Relaxed structures: HfZrN2

Biaxial strain was applied to HfZrN2 in the (001) plane. Positive strain is tensile. The atoms and the rest of the lattice relaxed, so that the only stress is the imposed one.

HfZrN2 (P4mm), -2% biaxial strain in the (001) plane, relaxed in PBEsol (VASP):
{"group": "P4mm", "cell": {"a": 3.128, "c": 13.711}, "sites": [["Hf", "1a", 0, 0, 0.5007], ["Hf", "1a", 0, 0, 0.8319], ["Hf", "1b", 0.5, 0.5, 0.0001], ["N", "1a", 0, 0, 0.3366], ["N", "1a", 0, 0, 0.6659], ["N", "1a", 0, 0, 0.9977], ["N", "1b", 0.5, 0.5, 0.1634], ["N", "1b", 0.5, 0.5, 0.5], ["N", "1b", 0.5, 0.5, 0.8362], ["Zr", "1a", 0, 0, 0.1676], ["Zr", "1b", 0.5, 0.5, 0.3318], ["Zr", "1b", 0.5, 0.5, 0.6681]]}

HfZrN2 (P4mm), -1% biaxial strain in the (001) plane, relaxed in PBEsol (VASP):
{"group": "P4mm", "cell": {"a": 3.16, "c": 13.666}, "sites": [["Hf", "1a", 0, 0, 0.5008], ["Hf", "1a", 0, 0, 0.832], ["Hf", "1b", 0.5, 0.5, 0.0001], ["N", "1a", 0, 0, 0.3364], ["N", "1a", 0, 0, 0.6662], ["N", "1a", 0, 0, 0.9977], ["N", "1b", 0.5, 0.5, 0.1636], ["N", "1b", 0.5, 0.5, 0.5], ["N", "1b", 0.5, 0.5, 0.8361], ["Zr", "1a", 0, 0, 0.1674], ["Zr", "1b", 0.5, 0.5, 0.3319], ["Zr", "1b", 0.5, 0.5, 0.6679]]}

HfZrN2 (P4mm), +1% biaxial strain in the (001) plane, relaxed in PBEsol (VASP):
{"group": "P4mm", "cell": {"a": 3.224, "c": 13.559}, "sites": [["Hf", "1a", 0, 0, 0.5009], ["Hf", "1a", 0, 0, 0.832], ["Hf", "1b", 0.5, 0.5, 0.0003], ["N", "1a", 0, 0, 0.3364], ["N", "1a", 0, 0, 0.6663], ["N", "1a", 0, 0, 0.9976], ["N", "1b", 0.5, 0.5, 0.1638], ["N", "1b", 0.5, 0.5, 0.4998], ["N", "1b", 0.5, 0.5, 0.8361], ["Zr", "1a", 0, 0, 0.1673], ["Zr", "1b", 0.5, 0.5, 0.3319], ["Zr", "1b", 0.5, 0.5, 0.6677]]}

HfZrN2 (P4mm), +2% biaxial strain in the (001) plane, relaxed in PBEsol (VASP):
{"group": "P4mm", "cell": {"a": 3.256, "c": 13.501}, "sites": [["Hf", "1a", 0, 0, 0.5009], ["Hf", "1a", 0, 0, 0.8318], ["Hf", "1b", 0.5, 0.5, 0.0003], ["N", "1a", 0, 0, 0.3365], ["N", "1a", 0, 0, 0.6662], ["N", "1a", 0, 0, 0.9976], ["N", "1b", 0.5, 0.5, 0.1637], ["N", "1b", 0.5, 0.5, 0.4998], ["N", "1b", 0.5, 0.5, 0.8362], ["Zr", "1a", 0, 0, 0.1674], ["Zr", "1b", 0.5, 0.5, 0.3318], ["Zr", "1b", 0.5, 0.5, 0.6678]]}

HfZrN2 (P4mm), +2% biaxial strain in the (001) plane, other dimensions held, relaxed in PBEsol (VASP):
{"group": "P4mm", "cell": {"a": 3.256, "c": 13.618}, "sites": [["Hf", "1a", 0, 0, 0.5009], ["Hf", "1a", 0, 0, 0.8317], ["Hf", "1b", 0.5, 0.5, 0.0003], ["N", "1a", 0, 0, 0.3367], ["N", "1a", 0, 0, 0.6661], ["N", "1a", 0, 0, 0.9975], ["N", "1b", 0.5, 0.5, 0.1635], ["N", "1b", 0.5, 0.5, 0.4998], ["N", "1b", 0.5, 0.5, 0.8364], ["Zr", "1a", 0, 0, 0.1675], ["Zr", "1b", 0.5, 0.5, 0.3317], ["Zr", "1b", 0.5, 0.5, 0.6679]]}
